Relaxed structures: GeSiO4

A uniaxial stress strained GeSiO4 along [001]. Positive strain is tensile. Indices refer to the conventional cell of the ordered crystal (C2). The atoms and the rest of the lattice relaxed, so that the only stress is the imposed one.

GeSiO4 (C2), -0.5% uniaxial strain along [001], relaxed in PBEsol (VASP):
{"group": "C2", "cell": {"a": 8.936, "b": 5.056, "c": 8.382, "beta": 90.87}, "sites": [["Ge", "4c", 0.1655, 0.4704, 0.5643], ["O", "2a", 0, 0.4424, 0], ["O", "2b", 0, 0.3136, 0.5], ["O", "4c", 0.1563, 0.6167, 0.7517], ["O", "4c", 0.1971, 0.7239, 0.4261], ["O", "4c", 0.2223, 0.7819, 0.0404], ["Si", "4c", 0.1641, 0.5291, 0.9386]]}

GeSiO4 (C2), -1% uniaxial strain along [001], relaxed in PBEsol (VASP):
{"group": "C2", "cell": {"a": 8.95, "b": 5.059, "c": 8.34, "beta": 90.87}, "sites": [["Ge", "4c", 0.1656, 0.4682, 0.5637], ["O", "2a", 0, 0.4451, 0], ["O", "2b", 0, 0.3119, 0.5], ["O", "4c", 0.1564, 0.6187, 0.7508], ["O", "4c", 0.1985, 0.7198, 0.424], ["O", "4c", 0.2227, 0.7837, 0.0406], ["Si", "4c", 0.1641, 0.5311, 0.9387]]}

GeSiO4 (C2), -1.5% uniaxial strain along [001], relaxed in PBEsol (VASP):
{"group": "C2", "cell": {"a": 8.961, "b": 5.061, "c": 8.298, "beta": 90.82}, "sites": [["Ge", "4c", 0.1658, 0.4653, 0.5632], ["O", "2a", 0, 0.4481, 0], ["O", "2b", 0, 0.3096, 0.5], ["O", "4c", 0.1565, 0.6205, 0.7497], ["O", "4c", 0.2001, 0.7145, 0.4217], ["O", "4c", 0.2227, 0.787, 0.0403], ["Si", "4c", 0.164, 0.5339, 0.9386]]}

GeSiO4 (C2), -1.5% uniaxial strain along [001], other dimensions held, relaxed in PBEsol (VASP):
{"group": "C2", "cell": {"a": 8.925, "b": 5.055, "c": 8.298, "beta": 90.86}, "sites": [["Ge", "4c", 0.166, 0.4614, 0.5631], ["O", "2a", 0, 0.448, 0], ["O", "2b", 0, 0.3042, 0.5], ["O", "4c", 0.1562, 0.6198, 0.7486], ["O", "4c", 0.1999, 0.7096, 0.4204], ["O", "4c", 0.2195, 0.7954, 0.0379], ["Si", "4c", 0.1639, 0.5377, 0.9383]]}
